Relaxed structures: Y2HfPt3Si4

In Y2HfPt3Si4, one Pt atom in 9 (8-fold site) was replaced by Ni or Au. All runs used one cell of 30 atoms, in which the atoms and the lattice relaxed.

Y2HfPt3Si4 (P-4m2), relaxed in r2SCAN:
{"group": "P-4m2", "cell": {"a": 4.137, "c": 10.549}, "sites": [["Hf", "1a", 0, 0, 0], ["Pt", "1b", 0.5, 0.5, 0], ["Pt", "2g", 0, 0.5, 0.382], ["Si", "1c", 0.5, 0.5, 0.5], ["Si", "1d", 0, 0, 0.5], ["Si", "2g", 0, 0.5, 0.154], ["Y", "2g", 0, 0.5, 0.7371]]}

Y2HfPt3Si4 (started in P-4m2), relaxed in HISS:
{"group": "C222", "cell": {"a": 5.82, "b": 5.822, "c": 10.53}, "sites": [["Hf", "2a", 0, 0, 0], ["Pt", "2b", 0, 0.5, 0], ["Pt", "4k", 0.25, 0.25, 0.3826], ["Si", "2c", 0, 0.5, 0.5], ["Si", "2d", 0, 0, 0.5], ["Si", "4k", 0.25, 0.25, 0.1548], ["Y", "4k", 0.25, 0.25, 0.7356]]}

Y2HfPt3Si4 (P-4m2), relaxed in HSE06:
{"group": "P-4m2", "cell": {"a": 4.13, "c": 10.545}, "sites": [["Hf", "1a", 0, 0, 0], ["Pt", "1b", 0.5, 0.5, 0], ["Pt", "2g", 0, 0.5, 0.3826], ["Si", "1c", 0.5, 0.5, 0.5], ["Si", "1d", 0, 0, 0.5], ["Si", "2g", 0, 0.5, 0.1547], ["Y", "2g", 0, 0.5, 0.7358]]}

Ni substituting for Pt (8-fold site) in Y2HfPt3Si4 (P-4m2), 1 in 9, relaxed in r2SCAN:
{"group": "C222", "cell": {"a": 5.827, "b": 17.486, "c": 10.569}, "sites": [["Hf", "2a", 0, 0, 0], ["Hf", "4g", 0, 0.3349, 0], ["Ni", "2b", 0, 0.5, 0], ["Pt", "4g", 0, 0.1653, 0], ["Pt", "4k", 0.25, 0.25, 0.3808], ["Pt", "8l", 0.2494, 0.4166, 0.6187], ["Si", "2c", 0, 0.5, 0.5], ["Si", "2d", 0, 0, 0.5], ["Si", "4h", 0, 0.1668, 0.5], ["Si", "4h", 0, 0.3331, 0.5], ["Si", "4k", 0.25, 0.25, 0.1526], ["Si", "8l", 0.241, 0.4199, 0.8472], ["Y", "4k", 0.25, 0.25, 0.7389], ["Y", "8l", 0.2473, 0.0838, 0.2626]]}

Ni substituting for Pt (8-fold site) in Y2HfPt3Si4 (P-4m2), 1 in 9, relaxed in PBEsol (doubtful: it relaxed to a cell whose proportions differ from the given one's by over 8%):
{"group": "C222", "cell": {"a": 5.799, "b": 17.403, "c": 10.491}, "sites": [["Hf", "2a", 0, 0, 0], ["Hf", "4g", 0, 0.3348, 0], ["Ni", "2b", 0, 0.5, 0], ["Pt", "4g", 0, 0.1653, 0], ["Pt", "4k", 0.25, 0.25, 0.3803], ["Pt", "8l", 0.2494, 0.4167, 0.6192], ["Si", "2c", 0, 0.5, 0.5], ["Si", "2d", 0, 0, 0.5], ["Si", "4h", 0, 0.1667, 0.5], ["Si", "4h", 0, 0.3332, 0.5], ["Si", "4k", 0.25, 0.25, 0.1524], ["Si", "8l", 0.2402, 0.4202, 0.8475], ["Y", "4k", 0.25, 0.25, 0.7393], ["Y", "8l", 0.2471, 0.0838, 0.2622]]}

Ni substituting for Pt (8-fold site) in Y2HfPt3Si4 (P-4m2), 1 in 9, relaxed in HISS:
{"group": "C222", "cell": {"a": 5.8, "b": 17.401, "c": 10.554}, "sites": [["Hf", "2a", 0, 0, 0], ["Hf", "4g", 0, 0.3348, 0], ["Ni", "2b", 0, 0.5, 0], ["Pt", "4g", 0, 0.1653, 0], ["Pt", "4k", 0.25, 0.25, 0.3814], ["Pt", "8l", 0.2494, 0.4166, 0.6178], ["Si", "2c", 0, 0.5, 0.5], ["Si", "2d", 0, 0, 0.5], ["Si", "4h", 0, 0.1669, 0.5], ["Si", "4h", 0, 0.3331, 0.5], ["Si", "4k", 0.25, 0.25, 0.1535], ["Si", "8l", 0.2419, 0.4196, 0.8461], ["Y", "4k", 0.25, 0.25, 0.7373], ["Y", "8l", 0.2475, 0.0838, 0.2643]]}

Ni substituting for Pt (8-fold site) in Y2HfPt3Si4 (P-4m2), 1 in 9, relaxed in HSE06:
{"group": "C222", "cell": {"a": 5.819, "b": 17.46, "c": 10.569}, "sites": [["Hf", "2a", 0, 0, 0], ["Hf", "4g", 0, 0.3348, 0], ["Ni", "2b", 0, 0.5, 0], ["Pt", "4g", 0, 0.1653, 0], ["Pt", "4k", 0.25, 0.25, 0.3814], ["Pt", "8l", 0.2494, 0.4166, 0.6179], ["Si", "2c", 0, 0.5, 0.5], ["Si", "2d", 0, 0, 0.5], ["Si", "4h", 0, 0.1668, 0.5], ["Si", "4h", 0, 0.3331, 0.5], ["Si", "4k", 0.25, 0.25, 0.1534], ["Si", "8l", 0.2416, 0.4197, 0.8463], ["Y", "4k", 0.25, 0.25, 0.7374], ["Y", "8l", 0.2474, 0.0838, 0.2641]]}

Au substituting for Pt (8-fold site) in Y2HfPt3Si4 (P-4m2), 1 in 9, relaxed in r2SCAN:
{"group": "C222", "cell": {"a": 5.882, "b": 17.639, "c": 10.508}, "sites": [["Au", "2b", 0, 0.5, 0], ["Hf", "2a", 0, 0, 0], ["Hf", "4g", 0, 0.332, 0], ["Pt", "4g", 0, 0.1661, 0], ["Pt", "4k", 0.25, 0.25, 0.3832], ["Pt", "8l", 0.2497, 0.0834, 0.6167], ["Si", "2c", 0, 0.5, 0.5], ["Si", "2d", 0, 0, 0.5], ["Si", "4h", 0, 0.1668, 0.5], ["Si", "4h", 0, 0.3333, 0.5], ["Si", "4k", 0.25, 0.25, 0.1542], ["Si", "8l", 0.2442, 0.0855, 0.8452], ["Y", "4k", 0.25, 0.25, 0.7359], ["Y", "8l", 0.2497, 0.4162, 0.2648]]}

Au substituting for Pt (8-fold site) in Y2HfPt3Si4 (P-4m2), 1 in 9, relaxed in PBEsol (doubtful: it relaxed to a cell whose proportions differ from the given one's by over 8%):
{"group": "C222", "cell": {"a": 5.856, "b": 17.558, "c": 10.426}, "sites": [["Au", "2b", 0, 0.5, 0], ["Hf", "2a", 0, 0, 0], ["Hf", "4g", 0, 0.3322, 0], ["Pt", "4g", 0, 0.1663, 0], ["Pt", "4k", 0.25, 0.25, 0.3826], ["Pt", "8l", 0.2497, 0.0834, 0.617], ["Si", "2c", 0, 0.5, 0.5], ["Si", "2d", 0, 0, 0.5], ["Si", "4h", 0, 0.1668, 0.5], ["Si", "4h", 0, 0.3333, 0.5], ["Si", "4k", 0.25, 0.25, 0.1537], ["Si", "8l", 0.2439, 0.0855, 0.8455], ["Y", "4k", 0.25, 0.25, 0.7365], ["Y", "8l", 0.2497, 0.4163, 0.2642]]}

Au substituting for Pt (8-fold site) in Y2HfPt3Si4 (P-4m2), 1 in 9, relaxed in HISS:
{"group": "C222", "cell": {"a": 5.855, "b": 17.561, "c": 10.484}, "sites": [["Au", "2b", 0, 0.5, 0], ["Hf", "2a", 0, 0, 0], ["Hf", "4g", 0, 0.3317, 0], ["Pt", "4g", 0, 0.1659, 0], ["Pt", "4k", 0.25, 0.25, 0.3841], ["Pt", "8l", 0.2497, 0.0834, 0.616], ["Si", "2c", 0, 0.5, 0.5], ["Si", "2d", 0, 0, 0.5], ["Si", "4h", 0, 0.1668, 0.5], ["Si", "4h", 0, 0.3334, 0.5], ["Si", "4k", 0.25, 0.25, 0.1552], ["Si", "8l", 0.2444, 0.0854, 0.8445], ["Y", "4k", 0.25, 0.25, 0.7343], ["Y", "8l", 0.2499, 0.4162, 0.2662]]}

Au substituting for Pt (8-fold site) in Y2HfPt3Si4 (P-4m2), 1 in 9, relaxed in HSE06:
{"group": "C222", "cell": {"a": 5.874, "b": 17.615, "c": 10.503}, "sites": [["Au", "2b", 0, 0.5, 0], ["Hf", "2a", 0, 0, 0], ["Hf", "4g", 0, 0.3318, 0], ["Pt", "4g", 0, 0.1659, 0], ["Pt", "4k", 0.25, 0.25, 0.384], ["Pt", "8l", 0.2497, 0.0834, 0.6161], ["Si", "2c", 0, 0.5, 0.5], ["Si", "2d", 0, 0, 0.5], ["Si", "4h", 0, 0.1668, 0.5], ["Si", "4h", 0, 0.3334, 0.5], ["Si", "4k", 0.25, 0.25, 0.155], ["Si", "8l", 0.2442, 0.0855, 0.8447], ["Y", "4k", 0.25, 0.25, 0.7346], ["Y", "8l", 0.2498, 0.4162, 0.2659]]}
